Tetragonal MoWIr6Al4 from first principles

This crystal was modelled from WIr3Al2 (P4/mmm) by replacing 50% of the W by Mo in an ordered pattern.

We optimised the atoms and lattice with plane-wave r2SCAN in our DFT code, keeping the symmetry. For comparison we relaxed it with the hybrid HSE06 (our DFT code) and PBEsol (our DFT code).

Computing times, on virtual CPUs of a shared AMD EPYC server
Method | k-points | One run
r2SCAN (our DFT code) | 7×7×7 | 76 s on 1 CPU
r2SCAN (VASP) | 7×7×7 | not given
PBEsol (our DFT code) | 7×7×7 | 35 s on 1 CPU
MVS (VASP) | 7×7×7 | not given
r2SCAN+SOC (our DFT code) | 7×7×7 | 77 s on 2 CPUs
HISS+SOC (our DFT code) | 7×7×7 | 3.4 min on 16 CPUs
HSE06 (our DFT code) | 7×7×7 | 35 s on 12 CPUs
One run is the wall time to compute the 12-atom cell from scratch, at fixed geometry with those k-points, plus any analysis of its bands, orbitals and charges, which differs between methods.

HSE06 tends to make a metal's bands too wide and its moments too large, so a GGA is often nearer to measurement. The density of states is a broadened average over interpolated bands, and can be 20% or more from the value at the Fermi level itself.

The crystal is tetragonal (I4/mmm). Its primitive cell in extended XYZ format, in Å:
12
Lattice="-2.881 2.881 0 -2.881 -2.881 0 2.881 0 10.0149" pbc="T T T"
Al 0 0 3.443
Al -2.881 0 3.45
Al 0 0 6.565
Al -2.881 0 6.572
Mo 0 0 0
W -2.881 0 0
Ir -1.441 -1.441 5.007
Ir -1.441 1.441 5.007
Ir -1.441 -1.441 1.871
Ir -1.441 1.441 1.871
Ir -1.441 -1.441 8.144
Ir -1.441 1.441 8.144

At 0 K, PBEsol finds no imaginary vibration at the zone centre.

Property | r2SCAN | HSE06 | PBEsol
Formation energy (eV/atom) | −0.779 | −0.874 | −0.705
Volume per atom (Å³) | 13.85 | 13.70 | 13.76
Bulk modulus (GPa) | n/a | n/a | 279
Density of states within 0.4 eV of E_F (states/eV per atom) | 0.25 | 0.17 | 0.29
Shear modulus (GPa) | n/a | n/a | 157
Debye temperature from elasticity (K) | n/a | n/a | 440

It has no band gap in r2SCAN, and the states at the Fermi level are mainly Ir d and Mo d. It has none in HISS+SOC or HSE06 either. With 10×10×10 k-points in place of 7×7×7, r2SCAN gives a density of states within 0.4 eV of E_F of 0.27 states/eV per atom.